Monoclinic Cu4Mg2SiGeS8 from first principles

Cu4Mg2SiGeS8 was modelled from Cu2CdSiS4 (Pmn21) by replacing 50% of the Si by Ge in an ordered pattern, then replacing Cd by Mg.

How was it computed?
We optimised the atoms and lattice with plane-wave HSE06, keeping the symmetry. For comparison we relaxed it with r2SCAN and the machine-learned potential SevenNet-l3i5.

Computing times, on virtual CPUs of a shared AMD EPYC server
Method | k-points | One run
HSE06 | 2×2×2 | 80 s on 1 CPU
r2SCAN | 4×4×4 | 2.5 min on 1 CPU
r2SCAN+rVV10 | 4×4×4 | 93 s on 1 CPU
HISS | 3×3×3 | 2.6 min on 2 CPUs
SevenNet-l3i5 | n/a | under 1 s on 1 CPU
One run is the wall time to compute the 16-atom cell from scratch, at fixed geometry with those k-points, plus any analysis of its bands, orbitals and charges, which differs between methods. Semilocal runs correct the energies, forces and stresses of HSE06 and HISS for a coarse k-mesh, and a single run's time leaves them out.

The formation energy's elemental references include the S8 molecule. The HSE06 k-mesh is coarse, which can put its gap about 0.1 eV off.

Where are the atoms?
The crystal is monoclinic (Pm). Its primitive cell in POSCAR format:
Cu4Mg2SiGeS8
1.0
7.6134 0 0
0 6.5098 0.0047
0 0.0046 6.2264
Ge Si S Cu Mg
1 1 8 4 2
Direct
0 0.3236 0.0048
0.5 0.6762 0.5077
0 0.6498 0.1126
0.5 0.3636 0.6133
0 0.3085 0.6467
0.5 0.6894 0.1641
0.2359 0.1594 0.1289
0.2737 0.8342 0.6273
0.7641 0.1594 0.1289
0.7263 0.8342 0.6273
0.2507 0.8228 0.9998
0.2544 0.1753 0.4991
0.7493 0.8228 0.9998
0.7456 0.1753 0.4991
0 0.6594 0.5089
0.5 0.3462 0.0093

What does the calculation predict?
Method | Band gap (eV) | Formation energy (eV/atom) | Volume per atom (Å³) | Bulk modulus (GPa)
HSE06 | 2.48 | −0.801 | 19.29 | n/a
r2SCAN | 1.51 | −0.804 | 18.96 | n/a
SevenNet-l3i5 | n/a | −0.661 | 19.35 | 69

In HSE06 the gap is direct. The hybrid HISS in a DFT program disagrees on the band gap, giving 3.17 eV.

What is known of its stability?
At 0 K, HSE06 finds no imaginary vibration at the zone centre.